Ac2NSeI (C2/m)

The starting structure is a calculated one from the Alexandria database (agm004992607).

Structure relaxed by r2SCAN in our DFT code. Also run on that structure: the hybrid HSE06 (our DFT code). Relaxed separately: PBEsol (our DFT code) and the machine-learned potential PET-MAD-S 1.6.

Computing times, on virtual CPUs of a shared Intel Xeon server
Method | k-points | One run
r2SCAN (our DFT code) | 6×6×3 | 2.5 min on 4 CPUs
PBEsol (our DFT code) | 6×6×3 | 4.1 min on 2 CPUs
mBEEF (VASP) | 6×6×3 | not given
r2SCAN+D3(BJ) (our DFT code) | 6×6×3 | 2.3 min on 2 CPUs
M08-SO (VASP) | 4×4×2 | not given
HSE06 (our DFT code) | 4×4×2 | 5.2 min on 4 CPUs
PET-MAD-S 1.6 | n/a | under 1 s on 1 CPU
One run is the wall time to compute the 10-atom cell from scratch, at fixed geometry with those k-points, plus any analysis of its bands, orbitals and charges, which differs between methods.

Spin-orbit coupling is left out of the properties listed below, though the crystal holds Ac and I. The formation energy's elemental references include the I2 molecule.

data_Ac2NSeI
_symmetry_space_group_name_H-M 'C2/m'
_symmetry_Int_Tables_number 12
_cell_length_a 16.649
_cell_length_b 4.297
_cell_length_c 9.996
_cell_angle_alpha 90
_cell_angle_beta 116.36
_cell_angle_gamma 90
loop_
_atom_site_label
_atom_site_fract_x
_atom_site_fract_y
_atom_site_fract_z
N1 0.0548 0 0.9015
Se1 0.7403 0 0.1679
I1 0.3897 0 0.5481
Ac1 0.1089 0 0.1762
Ac2 0.3892 0 0.1724

Property | r2SCAN | HSE06 | PBEsol | PET-MAD-S 1.6
Band gap (eV) | 1.36 | 1.90 | 0.99 | n/a
Formation energy (eV/atom) | −1.983 | n/a | −1.743 | −1.918
Volume per atom (Å³) | 32.03 | n/a | 30.46 | 31.39
Mean static permittivity | 13.5 | n/a | 13.6 | n/a
Bulk modulus (GPa) | n/a | n/a | n/a | 39
Harmonic-mean electron mass (m_e) | 0.393 | n/a | 0.329 | n/a

In r2SCAN the gap is indirect; the valence edge is mainly N p. M08-SO typically makes a semiconductor's gap 1.7 eV too wide. The hybrid M08-SO in the program VASP disagrees on the band gap, giving 3.57 eV.

At 0 K, r2SCAN finds no imaginary vibration at the zone centre.